Relaxed structures: Ga4Se3S

In Ga4Se3S, one Ga atom in 16 (site 1 of 4) was replaced by Si, Zn or Ge. All runs used one cell of 32 atoms, in which the atoms and the lattice relaxed.

Si substituting for Ga (site 1 of 4) in Ga4Se3S (P3m1), 1 in 16, relaxed in PBE+D3(BJ) (GPAW):
{"group": "P3m1", "cell": {"a": 7.483, "c": 15.771}, "sites": [["Ga", "1a", 0, 0, 0.3219], ["Ga", "1c", "2/3", "1/3", 0.6771], ["Ga", "1c", "2/3", "1/3", 0.8333], ["Ga", "3d", 0.1664, 0.3329, 0.833], ["Ga", "3d", 0.1668, 0.3335, 0.677], ["Ga", "3d", 0.5036, 0.0073, 0.3266], ["Ga", "3d", 0.5062, 0.0124, 0.1712], ["S", "1a", 0, 0, 0.8991], ["S", "3d", 0.0008, 0.5004, 0.8992], ["Se", "1a", 0, 0, 0.601], ["Se", "1c", "2/3", "1/3", 0.0875], ["Se", "1c", "2/3", "1/3", 0.4074], ["Se", "3d", 0.1622, 0.3243, 0.0962], ["Se", "3d", 0.1657, 0.3314, 0.3989], ["Se", "3d", 0.5, 0.0001, 0.6006], ["Si", "1a", 0, 0, 0.1646]]}

Zn substituting for Ga (site 1 of 4) in Ga4Se3S (P3m1), 1 in 16, spin-polarized, relaxed in PBE+D3(BJ) (GPAW):
{"group": "P3m1", "cell": {"a": 7.51, "c": 15.593}, "sites": [["Ga", "1a", 0, 0, 0.3208], ["Ga", "1c", "2/3", "1/3", 0.6762], ["Ga", "1c", "2/3", "1/3", 0.834], ["Ga", "3d", 0.0038, 0.5019, 0.3259], ["Ga", "3d", 0.0063, 0.5031, 0.1683], ["Ga", "3d", 0.1668, 0.3336, 0.8343], ["Ga", "3d", 0.1668, 0.3336, 0.6767], ["S", "1a", 0, 0, 0.8993], ["S", "3d", 0.5002, 0.0004, 0.8995], ["Se", "1a", 0, 0, 0.6007], ["Se", "1c", "2/3", "1/3", 0.0977], ["Se", "1c", "2/3", "1/3", 0.3999], ["Se", "3d", 0.0003, 0.5001, 0.6001], ["Se", "3d", 0.1657, 0.3314, 0.4025], ["Se", "3d", 0.1667, 0.3335, 0.0946], ["Zn", "1a", 0, 0, 0.1655]]}

Ge substituting for Ga (site 1 of 4) in Ga4Se3S (P3m1), 1 in 16, spin-polarized, relaxed in PBE+D3(BJ) (GPAW):
{"group": "P3m1", "cell": {"a": 7.502, "c": 15.877}, "sites": [["Ga", "1a", 0, 0, 0.3276], ["Ga", "1c", "2/3", "1/3", 0.6771], ["Ga", "1c", "2/3", "1/3", 0.832], ["Ga", "3d", 0.0005, 0.5002, 0.326], ["Ga", "3d", 0.1668, 0.3335, 0.8322], ["Ga", "3d", 0.1668, 0.3335, 0.6774], ["Ga", "3d", 0.5009, 0.0018, 0.1717], ["Ge", "1a", 0, 0, 0.1647], ["S", "1a", 0, 0, 0.897], ["S", "3d", 0.5001, 0.0002, 0.8971], ["Se", "1a", 0, 0, 0.6021], ["Se", "1c", "2/3", "1/3", 0.095], ["Se", "1c", "2/3", "1/3", 0.401], ["Se", "3d", 0.0002, 0.5001, 0.6017], ["Se", "3d", 0.1678, 0.3356, 0.4023], ["Se", "3d", 0.1721, 0.3442, 0.0927]]}
